Relaxed structures from a DFT study of As on Ta's site in Ta3N5 (Cmcm)

They can include metastable forms and reference structures, such as a clean host or a free molecule. Learned potentials proposed many of the starting structures, and made any amorphous part.

A periodic cell (AsN50Ta29, charge +4), relaxed in HSE06:
80
Lattice="0 -10.2616 0 0 0 10.2984 -9.6807 -5.1308 0" pbc="T T T"
Ta -7.742 -11.592 0.64
Ta -3.896 -11.637 0.621
Ta -9.664 -6.534 0.625
Ta -5.798 -6.49 0.626
N -0.011 -7.087 0.747
Ta -1.979 -6.486 0.688
N -5.831 -12.234 0.777
N -7.734 -7.122 0.784
N -3.893 -7.095 0.787
N -1.946 -1.975 0.76
N -9.631 -14.922 1.249
N -7.741 -9.763 1.234
N -3.865 -9.772 1.217
N -5.841 -4.635 1.222
N -1.934 -4.621 1.227
Ta -0.006 -8.248 2.447
N -1.961 -7.524 2.541
N -7.777 -12.679 2.593
Ta -3.896 -8.285 2.597
Ta -7.764 -8.25 2.602
N -5.806 -7.578 2.611
Ta -5.835 -3.111 2.571
Ta -1.976 -3.082 2.571
N -3.902 -2.416 2.588
N -0.02 -2.357 2.596
N -7.872 -9.823 3.934
N -3.942 -9.803 3.925
N -5.767 -4.658 3.932
N -1.975 -4.632 3.896
N -0.36 -9.644 4
N -5.858 -12.264 4.444
N -0.096 -7.329 4.433
N -7.766 -7.092 4.386
Ta -1.974 -6.43 4.403
N -1.964 -2.033 4.424
Ta -7.761 -11.691 4.549
Ta -3.888 -11.633 4.547
N -3.836 -7.189 4.497
Ta -5.844 -6.492 4.496
Ta -0.049 -1.338 4.502
N -0.655 -8.582 4.935
Ta -7.861 -8.922 5.748
Ta -4.111 -8.88 5.763
Ta -5.764 -3.801 5.776
Ta -1.951 -3.756 5.801
N -5.903 -8.4 5.915
N -3.863 -3.187 5.94
N -0.042 -3.029 5.889
N -7.74 -13.479 5.983
N -5.838 -5.654 6.347
N -1.863 -5.732 6.276
As -9.31 -14.161 6.385
N -7.852 -10.764 6.357
N -3.839 -10.742 6.365
N -9.537 -5.612 6.386
N -3.776 -7.788 7.545
N -5.789 -12.873 7.723
Ta -3.839 -12.23 7.731
N -0.065 -7.891 7.689
N -7.743 -7.821 7.731
N -1.923 -2.721 7.731
Ta -7.629 -12.186 7.8
Ta -9.667 -7.128 7.774
Ta -5.831 -7.118 7.759
Ta -1.974 -6.968 7.855
N -7.696 -10.706 9.101
N -3.845 -10.728 9.092
N -5.808 -5.603 9.083
N -2.002 -5.567 9.103
N -0.03 -0.461 9.093
N -7.767 -13.408 9.502
N -5.764 -8.264 9.505
N -3.889 -3.132 9.549
N -9.668 -8.252 9.557
N -1.938 -8.246 9.567
Ta -3.842 -8.899 9.727
Ta -0.015 -8.89 9.725
Ta -7.718 -8.842 9.701
Ta -5.823 -3.747 9.705
Ta -1.962 -3.682 9.727

A periodic cell (AsN50Ta29, charge +3, net moment 1 μB), relaxed in HSE06:
80
Lattice="0 -10.2616 0 0 0 10.2984 -9.6807 -5.1308 0" pbc="T T T"
Ta -7.733 -11.656 0.629
Ta -3.892 -11.64 0.631
Ta -5.786 -6.516 0.633
Ta -1.94 -6.525 0.632
N 0.001 -7.16 0.745
Ta -9.678 -6.549 0.671
N -5.827 -12.265 0.776
N -7.739 -7.129 0.77
N -3.854 -7.13 0.776
N -1.948 -1.996 0.771
N -7.692 -9.815 1.24
N -3.841 -9.795 1.235
N -0.003 -9.803 1.191
N -5.843 -4.666 1.233
N -1.995 -4.681 1.24
Ta -0.008 -8.253 2.511
N -0.002 -2.497 2.519
N -7.782 -12.678 2.6
Ta -7.669 -8.301 2.554
Ta -3.854 -8.271 2.585
N -5.774 -7.608 2.572
N -1.902 -7.538 2.596
Ta -2.03 -3.167 2.553
Ta -5.85 -3.146 2.587
N -3.914 -2.475 2.578
N -9.677 -15.059 3.845
N -7.78 -9.782 3.953
N -3.842 -9.787 3.95
N -5.841 -4.657 3.952
N -1.889 -4.648 3.951
N -7.714 -7.149 4.348
N -5.816 -12.237 4.4
N -3.866 -7.106 4.393
Ta -9.678 -6.77 4.352
N -1.966 -2.014 4.354
Ta -3.874 -11.647 4.544
N -0.004 -7.242 4.51
Ta -7.69 -11.612 4.558
Ta -5.801 -6.515 4.556
Ta -1.988 -6.477 4.551
N -0.008 -10.039 5.169
Ta -7.715 -8.863 5.792
Ta -3.828 -8.909 5.771
Ta -5.849 -3.775 5.776
Ta -1.964 -3.73 5.789
As -0.002 -8.381 5.934
N -5.794 -8.288 5.927
N -3.876 -3.163 5.923
N -7.764 -13.385 5.963
N -1.915 -8.251 5.967
N -9.672 -8.088 5.961
N -3.839 -10.753 6.375
N -7.715 -10.709 6.382
N -5.838 -5.622 6.38
N -1.979 -5.577 6.38
N 0 -7.797 7.64
N -5.789 -12.942 7.728
Ta -3.858 -12.269 7.735
N -3.882 -7.81 7.742
Ta -5.803 -7.141 7.739
Ta -7.633 -12.231 7.756
N -7.723 -7.862 7.778
Ta -2.031 -7.095 7.757
N -1.946 -2.717 7.769
Ta -9.673 -7.304 7.961
N -9.677 -5.657 8.99
N -3.87 -10.759 9.101
N -7.707 -10.743 9.107
N -5.806 -5.63 9.103
N -1.958 -5.609 9.109
N -7.765 -13.422 9.507
N -1.907 -8.287 9.513
N -9.677 -8.346 9.585
N -5.768 -8.303 9.561
N -3.906 -3.173 9.552
Ta -7.651 -8.911 9.713
Ta -3.844 -8.912 9.704
Ta 0.001 -8.917 9.663
Ta -5.833 -3.784 9.705
Ta -2.026 -3.777 9.719

A periodic cell (AsN50Ta29, charge +2), relaxed in HSE06:
80
Lattice="0 -10.2616 0 0 0 10.2984 -9.6807 -5.1308 0" pbc="T T T"
Ta -7.751 -11.665 0.643
Ta -3.894 -11.646 0.635
Ta -5.783 -6.52 0.636
Ta -1.922 -6.533 0.642
N 0 -7.175 0.739
Ta -9.676 -6.555 0.665
N -5.83 -12.267 0.772
N -7.734 -7.13 0.763
N -3.85 -7.132 0.774
N -1.949 -1.996 0.764
N -7.71 -9.816 1.24
N -3.842 -9.797 1.235
N 0 -9.817 1.173
N -5.841 -4.668 1.235
N -1.974 -4.68 1.239
N -0.002 -2.473 2.516
N -7.774 -12.666 2.598
Ta -7.687 -8.289 2.557
Ta -3.85 -8.267 2.587
Ta -0.01 -8.318 2.573
N -5.776 -7.604 2.569
N -1.909 -7.525 2.6
Ta -2.012 -3.152 2.557
Ta -5.854 -3.141 2.591
N -3.911 -2.468 2.572
N -0.005 -9.889 3.806
N -7.788 -9.784 3.949
N -3.847 -9.786 3.949
N -1.888 -4.65 3.946
N -5.832 -4.656 3.952
N -7.713 -7.158 4.343
N -1.965 -2.026 4.346
N -5.809 -12.234 4.402
N -3.873 -7.104 4.398
Ta -9.675 -6.679 4.372
Ta -3.862 -11.647 4.546
N -0.004 -7.241 4.532
Ta -1.988 -6.482 4.548
Ta -7.691 -11.617 4.558
Ta -5.812 -6.514 4.555
N -0.02 -10.064 5.231
Ta -7.725 -8.855 5.781
Ta -3.829 -8.905 5.768
Ta -5.846 -3.77 5.775
Ta -1.951 -3.724 5.777
As -0.002 -8.426 5.924
N -5.799 -8.288 5.928
N -3.87 -3.161 5.923
N -7.752 -13.376 5.957
N -1.928 -8.239 5.963
N -9.673 -8.071 5.962
N -3.832 -10.752 6.375
N -7.72 -10.703 6.383
N -5.844 -5.62 6.38
N -1.967 -5.57 6.381
N -9.679 -12.947 7.629
N -5.787 -12.941 7.729
Ta -3.853 -12.271 7.736
Ta -7.638 -12.235 7.748
N -3.884 -7.807 7.743
Ta -5.807 -7.143 7.739
Ta -2.027 -7.099 7.747
N -7.722 -7.863 7.779
N -1.947 -2.716 7.771
Ta -9.673 -7.302 7.956
N -9.677 -5.657 8.979
N -3.871 -10.759 9.101
N -7.71 -10.748 9.104
N -5.805 -5.631 9.102
N -1.957 -5.613 9.107
N -7.763 -13.425 9.503
N -1.909 -8.29 9.508
N -9.677 -8.354 9.579
N -5.768 -8.307 9.56
N -3.905 -3.177 9.552
Ta -7.655 -8.922 9.712
Ta -3.843 -8.912 9.705
Ta 0.001 -8.914 9.672
Ta -5.834 -3.785 9.709
Ta -2.023 -3.787 9.719

A periodic cell (AsN50Ta29, charge +1, net moment 1 μB), relaxed in HSE06:
80
Lattice="0 -10.2616 0 0 0 10.2984 -9.6807 -5.1308 0" pbc="T T T"
Ta -3.888 -11.646 0.634
Ta -5.786 -6.514 0.637
Ta -1.922 -6.538 0.635
N -9.679 -12.285 0.737
Ta -7.742 -11.663 0.653
Ta -9.678 -6.537 0.66
N -5.823 -12.266 0.773
N -7.736 -7.118 0.764
N -3.855 -7.131 0.773
N -1.946 -1.988 0.768
N -9.676 -14.935 1.165
N -7.689 -9.81 1.247
N -3.851 -9.796 1.236
N -5.828 -4.666 1.238
N -1.986 -4.682 1.243
N -0.001 -2.479 2.499
N -7.765 -12.667 2.596
Ta -7.687 -8.284 2.553
Ta -3.852 -8.263 2.585
Ta -0.008 -8.31 2.563
N -5.779 -7.598 2.568
N -1.915 -7.533 2.592
Ta -2.013 -3.16 2.558
Ta -5.852 -3.142 2.595
N -3.912 -2.464 2.576
N -9.675 -15.037 3.765
N -3.852 -9.784 3.95
N -7.793 -9.786 3.95
N -5.824 -4.657 3.954
N -1.879 -4.653 3.951
N -7.709 -7.163 4.34
N -1.97 -2.021 4.347
N -5.811 -12.237 4.411
N -3.877 -7.103 4.393
Ta 0.001 -1.566 4.36
Ta -3.864 -11.642 4.545
N -0.001 -7.246 4.514
Ta -7.701 -11.621 4.57
Ta -5.811 -6.511 4.559
Ta -1.978 -6.496 4.557
N -9.671 -15.219 5.188
Ta -7.728 -8.858 5.772
Ta -3.834 -8.898 5.776
Ta -5.844 -3.761 5.784
Ta -1.947 -3.731 5.778
As -9.679 -13.584 5.916
N -5.804 -8.295 5.932
N -3.865 -3.166 5.916
N -7.752 -13.375 5.972
N -1.928 -8.24 5.959
N -9.675 -8.066 5.965
N -3.837 -10.75 6.377
N -7.734 -10.701 6.389
N -5.844 -5.619 6.382
N -1.948 -5.574 6.386
N -5.777 -12.958 7.737
N -9.676 -12.939 7.653
Ta -3.862 -12.276 7.733
N -3.888 -7.816 7.744
Ta -5.81 -7.148 7.742
Ta -7.657 -12.237 7.755
N -7.727 -7.857 7.78
Ta -2.01 -7.103 7.752
N -1.949 -2.722 7.776
Ta 0.001 -2.172 7.959
N 0 -0.515 8.961
N -3.877 -10.759 9.098
N -7.742 -10.744 9.115
N -5.8 -5.63 9.101
N -1.957 -5.611 9.105
N -7.75 -13.424 9.526
N -1.923 -8.293 9.521
N -5.776 -8.307 9.562
N -3.897 -3.169 9.565
N 0 -3.217 9.588
Ta -9.678 -14.022 9.651
Ta -7.667 -8.922 9.716
Ta -3.853 -8.911 9.703
Ta -5.83 -3.778 9.701
Ta -2.023 -3.789 9.723

A periodic cell (AsN50Ta29), relaxed in HSE06:
80
Lattice="0 -10.2616 0 0 0 10.2984 -9.6807 -5.1308 0" pbc="T T T"
Ta -7.745 -11.633 0.63
Ta -3.878 -11.638 0.6
Ta -5.8 -6.507 0.601
Ta -1.93 -6.505 0.632
Ta 0 -1.371 0.64
N -5.811 -12.245 0.754
N -7.742 -7.114 0.755
N -3.875 -7.114 0.752
N -0.001 -7.108 0.769
N -1.946 -1.981 0.757
N -7.729 -9.776 1.216
N -3.873 -9.786 1.204
N -5.818 -4.653 1.208
N -1.954 -4.645 1.216
N -0.004 -9.799 1.278
N -7.738 -12.703 2.555
Ta -3.876 -8.258 2.573
Ta -7.738 -8.244 2.574
Ta -0.017 -8.238 2.61
N -5.801 -7.563 2.567
N -1.955 -7.574 2.555
Ta -5.835 -3.127 2.581
Ta -1.971 -3.114 2.579
N -3.89 -2.433 2.573
N -0.005 -2.417 2.584
N -7.713 -9.759 3.931
N -3.87 -9.796 3.922
N -5.81 -4.664 3.925
N -1.965 -4.629 3.931
N -0.001 -9.682 4.109
N -0.003 -6.951 4.243
N -5.836 -12.266 4.404
N -7.73 -7.098 4.372
N -3.851 -7.138 4.396
N -1.953 -1.969 4.376
Ta -7.788 -11.621 4.524
Ta -3.892 -11.648 4.528
Ta -9.679 -6.524 4.505
Ta -5.787 -6.516 4.532
Ta -1.893 -6.491 4.525
Ta -3.807 -8.902 5.748
Ta -7.723 -8.881 5.761
Ta -5.869 -3.764 5.756
Ta -1.95 -3.747 5.763
N -7.889 -13.447 5.893
As 0 -9.026 5.883
N -5.775 -8.308 5.912
N -1.784 -8.317 5.891
N -9.673 -8.206 5.883
N -3.893 -3.179 5.911
N -7.759 -10.739 6.362
N -3.838 -10.75 6.358
N -9.679 -5.618 6.394
N -5.833 -5.615 6.359
N -1.92 -5.609 6.362
N -9.677 -13.05 7.714
N -5.85 -12.946 7.673
Ta -7.758 -12.265 7.737
Ta -3.866 -12.287 7.709
N -7.731 -7.825 7.721
N -3.817 -7.825 7.68
Ta -5.785 -7.156 7.707
Ta -9.668 -7.107 7.731
Ta -1.896 -7.134 7.744
N -1.931 -2.686 7.715
N -7.782 -10.741 9.08
N -3.872 -10.747 9.067
N -9.674 -5.608 9.109
N -5.799 -5.618 9.064
N -1.896 -5.609 9.082
N -7.745 -13.413 9.541
N -9.678 -8.285 9.534
N -5.789 -8.288 9.509
N -1.924 -8.278 9.546
N -3.884 -3.162 9.506
Ta -9.678 -14.02 9.708
Ta -7.749 -8.883 9.674
Ta -3.858 -8.894 9.678
Ta -5.82 -3.769 9.686
Ta -1.933 -3.752 9.682

A periodic cell (AsN50Ta29, charge -1, net moment 1 μB), relaxed in HSE06:
80
Lattice="0 -10.2616 0 0 0 10.2984 -9.6807 -5.1308 0" pbc="T T T"
Ta -7.736 -11.632 0.607
Ta -3.869 -11.637 0.602
Ta -5.808 -6.507 0.604
Ta -1.937 -6.503 0.609
Ta 0 -1.365 0.616
N -0.001 -7.096 0.748
N -5.805 -12.242 0.753
N -7.748 -7.106 0.756
N -3.879 -7.112 0.75
N -1.94 -1.975 0.758
N -7.738 -9.781 1.213
N -3.88 -9.787 1.206
N -0.004 -9.789 1.243
N -5.809 -4.654 1.205
N -1.951 -4.65 1.212
N -1.951 -7.575 2.55
N -7.739 -12.703 2.552
Ta -7.75 -8.259 2.564
Ta -3.886 -8.257 2.563
Ta -0.015 -8.241 2.571
N -5.811 -7.574 2.557
Ta -5.827 -3.126 2.569
Ta -1.96 -3.128 2.569
N -3.881 -2.441 2.563
N -0.005 -2.44 2.564
N -7.737 -9.781 3.926
N -3.874 -9.793 3.919
N -5.808 -4.663 3.918
N -1.941 -4.649 3.927
N -9.675 -14.872 3.999
N -0.002 -7.038 4.3
N -5.816 -12.261 4.384
N -7.735 -7.113 4.361
N -3.871 -7.126 4.372
N -1.946 -1.978 4.365
Ta -7.775 -11.654 4.53
Ta -3.878 -11.645 4.525
Ta -9.678 -6.533 4.499
Ta -5.8 -6.513 4.532
Ta -1.907 -6.526 4.533
Ta -7.735 -8.898 5.746
Ta -1.938 -3.766 5.748
As -9.67 -14.164 5.752
Ta -3.833 -8.891 5.753
Ta -5.836 -3.76 5.753
N -7.789 -13.432 5.906
N -9.673 -8.261 5.887
N -5.798 -8.294 5.909
N -1.889 -8.293 5.901
N -3.87 -3.169 5.903
N -9.669 -5.644 6.348
N -3.852 -10.751 6.354
N -7.742 -10.747 6.361
N -5.821 -5.619 6.357
N -1.932 -5.614 6.361
N -5.807 -12.967 7.701
Ta -7.754 -12.286 7.71
Ta -3.862 -12.283 7.705
N -7.742 -7.83 7.721
N -3.861 -7.842 7.714
Ta -5.796 -7.156 7.708
Ta -1.899 -7.154 7.715
Ta -9.669 -7.107 7.712
N -1.925 -2.692 7.716
N -9.676 -12.938 7.792
N -7.753 -10.739 9.076
N -3.874 -10.746 9.065
N -9.678 -5.6 9.085
N -5.8 -5.616 9.065
N -1.922 -5.608 9.075
N -7.728 -13.417 9.54
N -9.679 -8.278 9.534
N -5.809 -8.286 9.523
N -1.943 -8.287 9.543
N -3.866 -3.155 9.52
Ta -7.757 -8.889 9.664
Ta -3.876 -8.89 9.665
Ta 0 -8.862 9.669
Ta -5.807 -3.763 9.669
Ta -1.931 -3.761 9.667

A periodic cell (AsN50Ta29, charge -2), relaxed in HSE06:
80
Lattice="0 -10.2616 0 0 0 10.2984 -9.6807 -5.1308 0" pbc="T T T"
Ta -7.732 -11.636 0.598
Ta -3.86 -11.635 0.608
Ta -5.817 -6.506 0.61
Ta -1.941 -6.508 0.601
Ta -0.002 -1.359 0.603
N -0.001 -7.095 0.74
N -5.8 -12.24 0.754
N -7.754 -7.103 0.758
N -3.885 -7.109 0.751
N -1.935 -1.971 0.758
N -7.747 -9.791 1.217
N -3.889 -9.785 1.213
N -0.005 -9.78 1.219
N -5.799 -4.653 1.21
N -1.946 -4.658 1.213
N -5.823 -7.574 2.549
N -0.005 -2.472 2.544
N -7.732 -12.711 2.552
Ta -7.762 -8.268 2.565
Ta -3.899 -8.251 2.563
Ta -0.015 -8.234 2.564
N -1.955 -7.585 2.553
Ta -5.814 -3.119 2.569
Ta -1.949 -3.136 2.572
N -3.869 -2.435 2.557
N -9.656 -14.916 3.918
N -7.727 -9.791 3.928
N -3.883 -9.781 3.921
N -5.8 -4.655 3.918
N -1.952 -4.653 3.926
N -3.897 -7.104 4.347
N -0.002 -7.037 4.29
N -5.793 -12.251 4.365
N -7.743 -7.12 4.357
N -1.935 -1.976 4.363
Ta -7.766 -11.674 4.542
Ta -3.863 -11.628 4.533
Ta -9.673 -6.503 4.503
Ta -5.816 -6.501 4.537
Ta -1.921 -6.546 4.553
As -9.639 -14.193 5.731
Ta -7.749 -8.91 5.735
Ta -1.926 -3.777 5.736
Ta -3.868 -8.867 5.758
Ta -5.799 -3.743 5.752
N -7.688 -13.386 5.916
N -9.673 -8.346 5.909
N -5.818 -8.269 5.913
N -2.012 -8.219 5.913
N -3.852 -3.144 5.907
N -9.634 -5.713 6.326
N -7.733 -10.749 6.367
N -3.862 -10.741 6.359
N -5.816 -5.612 6.36
N -1.936 -5.608 6.371
N -5.775 -12.969 7.73
Ta -7.745 -12.295 7.693
Ta -3.856 -12.274 7.71
N -7.745 -7.843 7.733
Ta -5.81 -7.15 7.716
Ta -1.913 -7.162 7.694
Ta -9.669 -7.143 7.706
N -1.924 -2.697 7.724
N -9.676 -12.87 7.835
N -3.9 -7.841 7.751
N -7.725 -10.74 9.081
N -3.871 -10.741 9.07
N -5.808 -5.612 9.07
N -1.951 -5.608 9.081
N -0.001 -0.477 9.066
N -7.722 -13.424 9.539
N -5.821 -8.281 9.543
N -1.951 -8.295 9.54
N 0.001 -3.159 9.544
N -3.859 -3.148 9.537
Ta -7.757 -8.896 9.67
Ta -3.887 -8.886 9.667
Ta -0.004 -8.863 9.653
Ta -5.801 -3.759 9.669
Ta -1.935 -3.765 9.668

A periodic cell (AsN50Ta29, charge +4), relaxed in DD-RSH-CAM:
80
Lattice="0 -10.2616 0 0 0 10.2984 -9.6807 -5.1308 0" pbc="T T T"
Ta -7.742 -11.592 0.641
Ta -3.895 -11.639 0.623
Ta -9.663 -6.533 0.628
Ta -5.798 -6.491 0.627
N -0.011 -7.089 0.748
Ta -1.98 -6.487 0.689
N -5.83 -12.234 0.779
N -7.734 -7.123 0.785
N -3.893 -7.096 0.788
N -1.946 -1.978 0.761
N -9.633 -14.922 1.248
N -7.742 -9.764 1.234
N -3.865 -9.773 1.217
N -5.84 -4.636 1.222
N -1.934 -4.623 1.226
Ta -0.006 -8.249 2.448
N -1.962 -7.524 2.541
N -7.777 -12.68 2.593
Ta -7.764 -8.252 2.602
Ta -3.897 -8.288 2.598
N -5.807 -7.579 2.611
Ta -5.835 -3.113 2.571
Ta -1.976 -3.085 2.571
N -3.901 -2.418 2.588
N -0.02 -2.357 2.597
N -7.87 -9.824 3.935
N -3.945 -9.804 3.926
N -5.767 -4.658 3.933
N -1.974 -4.633 3.896
N -0.354 -9.646 3.999
N -5.857 -12.265 4.443
N -0.097 -7.329 4.432
N -7.766 -7.094 4.385
Ta -1.974 -6.43 4.402
N -1.964 -2.034 4.423
Ta -7.76 -11.692 4.548
Ta -3.888 -11.633 4.545
N -3.836 -7.191 4.497
Ta -5.845 -6.492 4.495
Ta -0.048 -1.338 4.504
N -0.647 -8.584 4.932
Ta -7.863 -8.922 5.75
Ta -4.116 -8.88 5.764
Ta -5.763 -3.801 5.777
Ta -1.952 -3.756 5.802
N -5.907 -8.397 5.917
N -3.862 -3.186 5.941
N -0.042 -3.028 5.891
N -7.737 -13.476 5.985
N -5.838 -5.652 6.346
N -1.865 -5.731 6.275
As -9.305 -14.159 6.381
N -7.85 -10.764 6.356
N -3.844 -10.741 6.364
N -9.534 -5.609 6.386
N -3.777 -7.786 7.543
N -5.789 -12.87 7.723
Ta -3.84 -12.226 7.732
N -0.065 -7.894 7.686
N -7.744 -7.818 7.732
N -1.923 -2.717 7.731
Ta -7.627 -12.184 7.8
Ta -9.667 -7.123 7.775
Ta -5.833 -7.114 7.76
Ta -1.975 -6.968 7.852
N -7.697 -10.705 9.102
N -3.845 -10.727 9.094
N -5.81 -5.602 9.084
N -2.001 -5.568 9.102
N -0.03 -0.46 9.095
N -7.767 -13.407 9.5
N -5.764 -8.263 9.503
N -3.889 -3.132 9.548
N -9.669 -8.25 9.556
N -1.938 -8.245 9.565
Ta -3.843 -8.9 9.727
Ta -0.015 -8.889 9.722
Ta -7.719 -8.842 9.7
Ta -5.823 -3.746 9.706
Ta -1.962 -3.684 9.726

A periodic cell (AsN50Ta29, charge +3, net moment 1 μB), relaxed in DD-RSH-CAM:
80
Lattice="0 -10.2616 0 0 0 10.2984 -9.6807 -5.1308 0" pbc="T T T"
Ta -7.733 -11.657 0.63
Ta -3.892 -11.641 0.632
Ta -5.786 -6.517 0.635
Ta -1.94 -6.526 0.633
N 0.001 -7.161 0.746
Ta -9.678 -6.55 0.675
N -5.827 -12.266 0.776
N -7.739 -7.131 0.771
N -3.853 -7.132 0.777
N -1.948 -1.997 0.772
N -7.691 -9.816 1.24
N -3.842 -9.796 1.234
N -0.003 -9.804 1.192
N -5.843 -4.668 1.232
N -1.995 -4.682 1.239
Ta -0.008 -8.254 2.511
N -0.002 -2.496 2.522
N -7.783 -12.68 2.6
Ta -7.668 -8.304 2.554
Ta -3.854 -8.274 2.585
N -5.774 -7.611 2.572
N -1.901 -7.54 2.597
Ta -2.031 -3.169 2.554
Ta -5.851 -3.149 2.587
N -3.915 -2.478 2.578
N -9.677 -15.06 3.845
N -7.778 -9.783 3.954
N -3.843 -9.788 3.951
N -5.84 -4.659 3.952
N -1.89 -4.648 3.952
N -7.713 -7.149 4.347
N -5.816 -12.239 4.399
N -3.866 -7.107 4.391
Ta -9.678 -6.767 4.351
N -1.966 -2.014 4.353
Ta -3.874 -11.648 4.543
N -0.004 -7.242 4.509
Ta -7.689 -11.612 4.557
Ta -5.801 -6.515 4.555
Ta -1.989 -6.477 4.55
N -0.008 -10.035 5.167
Ta -7.714 -8.861 5.793
Ta -3.827 -8.909 5.772
Ta -5.85 -3.775 5.776
Ta -1.964 -3.729 5.79
As -0.002 -8.379 5.931
N -5.794 -8.286 5.929
N -3.876 -3.161 5.924
N -7.765 -13.383 5.963
N -1.915 -8.249 5.966
N -9.672 -8.084 5.962
N -3.839 -10.752 6.375
N -7.714 -10.708 6.382
N -5.838 -5.621 6.38
N -1.981 -5.575 6.38
N 0 -7.798 7.636
N -5.79 -12.94 7.727
Ta -3.858 -12.267 7.735
N -3.881 -7.807 7.742
Ta -5.802 -7.139 7.739
Ta -7.634 -12.229 7.755
N -7.722 -7.86 7.779
Ta -2.03 -7.094 7.755
N -1.947 -2.715 7.769
Ta -9.673 -7.303 7.963
N -9.677 -5.657 8.993
N -3.869 -10.758 9.102
N -7.707 -10.743 9.107
N -5.806 -5.629 9.104
N -1.959 -5.608 9.109
N -7.766 -13.422 9.505
N -1.905 -8.287 9.511
N -9.677 -8.346 9.585
N -5.766 -8.303 9.56
N -3.907 -3.173 9.55
Ta -7.649 -8.912 9.711
Ta -3.843 -8.912 9.702
Ta 0.001 -8.919 9.663
Ta -5.834 -3.784 9.704
Ta -2.029 -3.778 9.718

A periodic cell (AsN50Ta29, charge +2), relaxed in DD-RSH-CAM:
80
Lattice="0 -10.2616 0 0 0 10.2984 -9.6807 -5.1308 0" pbc="T T T"
Ta -7.751 -11.666 0.644
Ta -3.894 -11.646 0.636
Ta -5.782 -6.52 0.637
Ta -1.921 -6.533 0.644
N 0 -7.175 0.739
Ta -9.676 -6.556 0.67
N -5.83 -12.269 0.773
N -7.734 -7.132 0.765
N -3.85 -7.133 0.775
N -1.95 -1.997 0.765
N -7.709 -9.817 1.239
N -3.842 -9.798 1.235
N 0 -9.817 1.175
N -5.841 -4.669 1.234
N -1.975 -4.681 1.239
N -0.002 -2.472 2.518
N -7.774 -12.665 2.598
Ta -7.686 -8.291 2.558
Ta -3.85 -8.27 2.587
Ta -0.011 -8.318 2.572
N -5.776 -7.606 2.569
N -1.909 -7.524 2.6
Ta -2.014 -3.154 2.557
Ta -5.855 -3.144 2.591
N -3.912 -2.47 2.572
N -0.006 -9.889 3.806
N -7.785 -9.785 3.949
N -3.847 -9.788 3.95
N -1.889 -4.65 3.947
N -5.832 -4.658 3.953
N -7.713 -7.159 4.342
N -1.965 -2.026 4.346
N -5.809 -12.236 4.4
N -3.873 -7.106 4.397
Ta -9.675 -6.678 4.372
Ta -3.861 -11.648 4.545
N -0.005 -7.241 4.531
Ta -1.988 -6.482 4.547
Ta -7.69 -11.617 4.557
Ta -5.812 -6.514 4.555
N -0.023 -10.06 5.228
Ta -7.725 -8.855 5.782
Ta -3.829 -8.905 5.769
Ta -5.846 -3.77 5.776
Ta -1.952 -3.723 5.777
As -0.003 -8.423 5.922
N -5.798 -8.287 5.929
N -3.87 -3.16 5.925
N -7.753 -13.375 5.956
N -1.927 -8.238 5.963
N -9.672 -8.068 5.963
N -3.833 -10.751 6.375
N -7.719 -10.702 6.382
N -5.844 -5.619 6.38
N -1.969 -5.569 6.381
N -9.68 -12.947 7.625
N -5.788 -12.939 7.728
Ta -3.854 -12.269 7.736
Ta -7.639 -12.234 7.747
N -3.883 -7.805 7.743
Ta -5.806 -7.141 7.739
Ta -2.026 -7.098 7.745
N -7.721 -7.861 7.78
N -1.948 -2.714 7.771
Ta -9.673 -7.3 7.958
N -9.677 -5.656 8.981
N -3.871 -10.759 9.102
N -7.709 -10.748 9.104
N -5.805 -5.631 9.102
N -1.958 -5.613 9.106
N -7.764 -13.424 9.5
N -1.907 -8.289 9.505
N -9.677 -8.354 9.579
N -5.767 -8.307 9.559
N -3.906 -3.176 9.551
Ta -7.653 -8.922 9.71
Ta -3.842 -8.912 9.704
Ta 0 -8.916 9.672
Ta -5.835 -3.785 9.708
Ta -2.025 -3.787 9.718

A periodic cell (AsN50Ta29, charge +1, net moment 1 μB), relaxed in DD-RSH-CAM:
80
Lattice="0 -10.2616 0 0 0 10.2984 -9.6807 -5.1308 0" pbc="T T T"
Ta -3.888 -11.648 0.635
Ta -5.785 -6.515 0.639
Ta -1.921 -6.538 0.635
N -9.679 -12.287 0.736
Ta -7.74 -11.663 0.655
Ta -9.678 -6.54 0.667
N -5.824 -12.268 0.773
N -7.736 -7.12 0.765
N -3.854 -7.133 0.773
N -1.946 -1.99 0.77
N -9.676 -14.937 1.167
N -7.689 -9.811 1.246
N -3.851 -9.798 1.235
N -5.83 -4.667 1.237
N -1.986 -4.683 1.242
N 0 -2.477 2.504
N -7.765 -12.666 2.595
Ta -7.686 -8.285 2.554
Ta -3.851 -8.266 2.584
Ta -0.009 -8.31 2.561
N -5.778 -7.6 2.567
N -1.914 -7.532 2.592
Ta -2.014 -3.161 2.559
Ta -5.853 -3.145 2.595
N -3.913 -2.466 2.577
N -9.674 -15.035 3.768
N -3.852 -9.785 3.95
N -7.79 -9.786 3.95
N -5.824 -4.659 3.955
N -1.881 -4.653 3.952
N -7.709 -7.162 4.34
N -1.969 -2.02 4.348
N -5.812 -12.238 4.412
N -3.877 -7.105 4.392
Ta 0.001 -1.562 4.362
Ta -3.864 -11.643 4.544
N -0.001 -7.246 4.517
Ta -7.699 -11.619 4.569
Ta -5.81 -6.512 4.558
Ta -1.98 -6.495 4.556
N -9.67 -15.211 5.188
Ta -7.727 -8.856 5.772
Ta -3.834 -8.899 5.775
Ta -5.844 -3.762 5.784
Ta -1.948 -3.73 5.779
As -9.679 -13.579 5.912
N -5.804 -8.295 5.934
N -3.865 -3.166 5.917
N -7.754 -13.375 5.971
N -1.926 -8.24 5.958
N -9.675 -8.061 5.966
N -7.733 -10.7 6.388
N -3.837 -10.749 6.377
N -5.844 -5.618 6.382
N -1.949 -5.572 6.386
N -9.677 -12.945 7.644
N -5.779 -12.956 7.735
Ta -3.862 -12.275 7.733
N -3.887 -7.814 7.743
Ta -5.809 -7.146 7.742
Ta -2.011 -7.102 7.749
Ta -7.655 -12.235 7.753
N -7.726 -7.856 7.781
N -1.95 -2.721 7.776
Ta 0 -2.172 7.962
N 0 -0.516 8.966
N -3.877 -10.759 9.099
N -7.741 -10.745 9.114
N -5.801 -5.63 9.101
N -1.959 -5.612 9.104
N -7.753 -13.422 9.523
N -1.921 -8.292 9.517
N -5.774 -8.307 9.561
N -3.9 -3.169 9.563
N 0 -3.218 9.589
Ta -9.679 -14.027 9.652
Ta -7.665 -8.922 9.715
Ta -3.852 -8.912 9.701
Ta -5.832 -3.778 9.7
Ta -2.026 -3.79 9.722
